Relaxed structures: CdZn4Se4Te

Biaxial strain was applied to CdZn4Se4Te in the (0001) plane. Positive strain is tensile. Indices refer to the conventional cell of the ordered crystal (R3m). The atoms and the rest of the lattice relaxed, so that the only stress is the imposed one.

CdZn4Se4Te (R3m), relaxed in PBEsol (VASP):
{"group": "R3m", "cell": {"a": 4.088, "c": 50.859}, "sites": [["Cd", "3a", 0, 0, 0.9949], ["Se", "3a", 0, 0, 0.151], ["Se", "3a", 0, 0, 0.5473], ["Se", "3a", 0, 0, 0.7546], ["Se", "3a", 0, 0, 0.9437], ["Te", "3a", 0, 0, 0.3549], ["Zn", "3a", 0, 0, 0.199], ["Zn", "3a", 0, 0, 0.4064], ["Zn", "3a", 0, 0, 0.5954], ["Zn", "3a", 0, 0, 0.8027]]}

CdZn4Se4Te (R3m), relaxed in BEEF-vdW (VASP):
{"group": "R3m", "cell": {"a": 4.194, "c": 52.128}, "sites": [["Cd", "3a", 0, 0, 0.0049], ["Se", "3a", 0, 0, 0.0562], ["Se", "3a", 0, 0, 0.2454], ["Se", "3a", 0, 0, 0.4526], ["Se", "3a", 0, 0, 0.849], ["Te", "3a", 0, 0, 0.6451], ["Zn", "3a", 0, 0, 0.1974], ["Zn", "3a", 0, 0, 0.4047], ["Zn", "3a", 0, 0, 0.5937], ["Zn", "3a", 0, 0, 0.8011]]}

CdZn4Se4Te (R3m), -1% biaxial strain in the (0001) plane, relaxed in HSE06 (VASP):
{"group": "R3m", "cell": {"a": 4.093, "c": 51.639}, "sites": [["Cd", "3a", 0, 0, 0.995], ["Se", "3a", 0, 0, 0.1511], ["Se", "3a", 0, 0, 0.5476], ["Se", "3a", 0, 0, 0.7547], ["Se", "3a", 0, 0, 0.944], ["Te", "3a", 0, 0, 0.3549], ["Zn", "3a", 0, 0, 0.1989], ["Zn", "3a", 0, 0, 0.4061], ["Zn", "3a", 0, 0, 0.5953], ["Zn", "3a", 0, 0, 0.8025]]}

CdZn4Se4Te (R3m), -1% biaxial strain in the (0001) plane, relaxed in PBEsol (VASP):
{"group": "R3m", "cell": {"a": 4.047, "c": 51.202}, "sites": [["Cd", "3a", 0, 0, 0.0053], ["Se", "3a", 0, 0, 0.0561], ["Se", "3a", 0, 0, 0.2452], ["Se", "3a", 0, 0, 0.4525], ["Se", "3a", 0, 0, 0.8488], ["Te", "3a", 0, 0, 0.6448], ["Zn", "3a", 0, 0, 0.1975], ["Zn", "3a", 0, 0, 0.4048], ["Zn", "3a", 0, 0, 0.5938], ["Zn", "3a", 0, 0, 0.8011]]}

CdZn4Se4Te (R3m), -1% biaxial strain in the (0001) plane, relaxed in r2SCAN (VASP):
{"group": "R3m", "cell": {"a": 4.073, "c": 51.467}, "sites": [["Cd", "3a", 0, 0, 0.9948], ["Se", "3a", 0, 0, 0.1512], ["Se", "3a", 0, 0, 0.5475], ["Se", "3a", 0, 0, 0.7549], ["Se", "3a", 0, 0, 0.9438], ["Te", "3a", 0, 0, 0.3553], ["Zn", "3a", 0, 0, 0.1988], ["Zn", "3a", 0, 0, 0.4062], ["Zn", "3a", 0, 0, 0.5951], ["Zn", "3a", 0, 0, 0.8025]]}

CdZn4Se4Te (R3m), -1% biaxial strain in the (0001) plane, relaxed in BEEF-vdW (VASP):
{"group": "R3m", "cell": {"a": 4.152, "c": 52.447}, "sites": [["Cd", "3a", 0, 0, 0.0051], ["Se", "3a", 0, 0, 0.0561], ["Se", "3a", 0, 0, 0.2452], ["Se", "3a", 0, 0, 0.4525], ["Se", "3a", 0, 0, 0.8489], ["Te", "3a", 0, 0, 0.6449], ["Zn", "3a", 0, 0, 0.1975], ["Zn", "3a", 0, 0, 0.4048], ["Zn", "3a", 0, 0, 0.5938], ["Zn", "3a", 0, 0, 0.8012]]}

CdZn4Se4Te (R3m), +1% biaxial strain in the (0001) plane, relaxed in HSE06 (VASP):
{"group": "R3m", "cell": {"a": 4.175, "c": 50.999}, "sites": [["Cd", "3a", 0, 0, 0.0045], ["Se", "3a", 0, 0, 0.0562], ["Se", "3a", 0, 0, 0.2457], ["Se", "3a", 0, 0, 0.4527], ["Se", "3a", 0, 0, 0.8492], ["Te", "3a", 0, 0, 0.6456], ["Zn", "3a", 0, 0, 0.1973], ["Zn", "3a", 0, 0, 0.4043], ["Zn", "3a", 0, 0, 0.5937], ["Zn", "3a", 0, 0, 0.8008]]}

CdZn4Se4Te (R3m), +1% biaxial strain in the (0001) plane, relaxed in PBEsol (VASP):
{"group": "R3m", "cell": {"a": 4.129, "c": 50.516}, "sites": [["Cd", "3a", 0, 0, 0.9951], ["Se", "3a", 0, 0, 0.1508], ["Se", "3a", 0, 0, 0.5472], ["Se", "3a", 0, 0, 0.7544], ["Se", "3a", 0, 0, 0.9435], ["Te", "3a", 0, 0, 0.3547], ["Zn", "3a", 0, 0, 0.1992], ["Zn", "3a", 0, 0, 0.4065], ["Zn", "3a", 0, 0, 0.5956], ["Zn", "3a", 0, 0, 0.8029]]}

CdZn4Se4Te (R3m), +1% biaxial strain in the (0001) plane, relaxed in r2SCAN (VASP):
{"group": "R3m", "cell": {"a": 4.155, "c": 50.784}, "sites": [["Cd", "3a", 0, 0, 0.9952], ["Se", "3a", 0, 0, 0.1509], ["Se", "3a", 0, 0, 0.5472], ["Se", "3a", 0, 0, 0.7545], ["Se", "3a", 0, 0, 0.9435], ["Te", "3a", 0, 0, 0.3547], ["Zn", "3a", 0, 0, 0.1992], ["Zn", "3a", 0, 0, 0.4065], ["Zn", "3a", 0, 0, 0.5955], ["Zn", "3a", 0, 0, 0.8029]]}

CdZn4Se4Te (R3m), +1% biaxial strain in the (0001) plane, relaxed in BEEF-vdW (VASP):
{"group": "R3m", "cell": {"a": 4.236, "c": 51.821}, "sites": [["Cd", "3a", 0, 0, 0.0046], ["Se", "3a", 0, 0, 0.0563], ["Se", "3a", 0, 0, 0.2455], ["Se", "3a", 0, 0, 0.4528], ["Se", "3a", 0, 0, 0.8492], ["Te", "3a", 0, 0, 0.6454], ["Zn", "3a", 0, 0, 0.1972], ["Zn", "3a", 0, 0, 0.4045], ["Zn", "3a", 0, 0, 0.5936], ["Zn", "3a", 0, 0, 0.8009]]}

CdZn4Se4Te (R3m), +2% biaxial strain in the (0001) plane, relaxed in HSE06 (VASP):
{"group": "R3m", "cell": {"a": 4.217, "c": 50.687}, "sites": [["Cd", "3a", 0, 0, 0.9957], ["Se", "3a", 0, 0, 0.1507], ["Se", "3a", 0, 0, 0.5472], ["Se", "3a", 0, 0, 0.7541], ["Se", "3a", 0, 0, 0.9437], ["Te", "3a", 0, 0, 0.3542], ["Zn", "3a", 0, 0, 0.1993], ["Zn", "3a", 0, 0, 0.4064], ["Zn", "3a", 0, 0, 0.5959], ["Zn", "3a", 0, 0, 0.8028]]}

CdZn4Se4Te (R3m), +2% biaxial strain in the (0001) plane, relaxed in PBEsol (VASP):
{"group": "R3m", "cell": {"a": 4.17, "c": 50.178}, "sites": [["Cd", "3a", 0, 0, 0.9954], ["Se", "3a", 0, 0, 0.1507], ["Se", "3a", 0, 0, 0.5471], ["Se", "3a", 0, 0, 0.7542], ["Se", "3a", 0, 0, 0.9434], ["Te", "3a", 0, 0, 0.3544], ["Zn", "3a", 0, 0, 0.1994], ["Zn", "3a", 0, 0, 0.4067], ["Zn", "3a", 0, 0, 0.5958], ["Zn", "3a", 0, 0, 0.803]]}

CdZn4Se4Te (R3m), +2% biaxial strain in the (0001) plane, relaxed in r2SCAN (VASP):
{"group": "R3m", "cell": {"a": 4.196, "c": 50.48}, "sites": [["Cd", "3a", 0, 0, 0.9955], ["Se", "3a", 0, 0, 0.1507], ["Se", "3a", 0, 0, 0.547], ["Se", "3a", 0, 0, 0.7544], ["Se", "3a", 0, 0, 0.9433], ["Te", "3a", 0, 0, 0.3545], ["Zn", "3a", 0, 0, 0.1993], ["Zn", "3a", 0, 0, 0.4066], ["Zn", "3a", 0, 0, 0.5956], ["Zn", "3a", 0, 0, 0.803]]}

CdZn4Se4Te (R3m), +2% biaxial strain in the (0001) plane, relaxed in BEEF-vdW (VASP):
{"group": "R3m", "cell": {"a": 4.278, "c": 51.524}, "sites": [["Cd", "3a", 0, 0, 0.9956], ["Se", "3a", 0, 0, 0.1507], ["Se", "3a", 0, 0, 0.5471], ["Se", "3a", 0, 0, 0.7543], ["Se", "3a", 0, 0, 0.9436], ["Te", "3a", 0, 0, 0.3544], ["Zn", "3a", 0, 0, 0.1992], ["Zn", "3a", 0, 0, 0.4065], ["Zn", "3a", 0, 0, 0.5956], ["Zn", "3a", 0, 0, 0.8029]]}

CdZn4Se4Te (R3m), +2% biaxial strain in the (0001) plane, other dimensions held, relaxed in HSE06 (VASP):
{"group": "R3m", "cell": {"a": 4.217, "c": 51.32}, "sites": [["Cd", "3a", 0, 0, 0.9957], ["Se", "3a", 0, 0, 0.1508], ["Se", "3a", 0, 0, 0.5473], ["Se", "3a", 0, 0, 0.7543], ["Se", "3a", 0, 0, 0.9439], ["Te", "3a", 0, 0, 0.3543], ["Zn", "3a", 0, 0, 0.1992], ["Zn", "3a", 0, 0, 0.4062], ["Zn", "3a", 0, 0, 0.5957], ["Zn", "3a", 0, 0, 0.8027]]}

CdZn4Se4Te (R3m), +2% biaxial strain in the (0001) plane, other dimensions held, relaxed in PBEsol (VASP):
{"group": "R3m", "cell": {"a": 4.17, "c": 50.858}, "sites": [["Cd", "3a", 0, 0, 0.9953], ["Se", "3a", 0, 0, 0.1508], ["Se", "3a", 0, 0, 0.5472], ["Se", "3a", 0, 0, 0.7544], ["Se", "3a", 0, 0, 0.9437], ["Te", "3a", 0, 0, 0.3545], ["Zn", "3a", 0, 0, 0.1992], ["Zn", "3a", 0, 0, 0.4064], ["Zn", "3a", 0, 0, 0.5956], ["Zn", "3a", 0, 0, 0.8028]]}

CdZn4Se4Te (R3m), +2% biaxial strain in the (0001) plane, other dimensions held, relaxed in r2SCAN (VASP):
{"group": "R3m", "cell": {"a": 4.196, "c": 51.118}, "sites": [["Cd", "3a", 0, 0, 0.9954], ["Se", "3a", 0, 0, 0.1509], ["Se", "3a", 0, 0, 0.5472], ["Se", "3a", 0, 0, 0.7545], ["Se", "3a", 0, 0, 0.9436], ["Te", "3a", 0, 0, 0.3546], ["Zn", "3a", 0, 0, 0.1992], ["Zn", "3a", 0, 0, 0.4064], ["Zn", "3a", 0, 0, 0.5955], ["Zn", "3a", 0, 0, 0.8028]]}

CdZn4Se4Te (R3m), +2% biaxial strain in the (0001) plane, other dimensions held, relaxed in BEEF-vdW (VASP):
{"group": "R3m", "cell": {"a": 4.278, "c": 52.128}, "sites": [["Cd", "3a", 0, 0, 0.9955], ["Se", "3a", 0, 0, 0.1508], ["Se", "3a", 0, 0, 0.5473], ["Se", "3a", 0, 0, 0.7544], ["Se", "3a", 0, 0, 0.9438], ["Te", "3a", 0, 0, 0.3545], ["Zn", "3a", 0, 0, 0.1991], ["Zn", "3a", 0, 0, 0.4063], ["Zn", "3a", 0, 0, 0.5955], ["Zn", "3a", 0, 0, 0.8027]]}
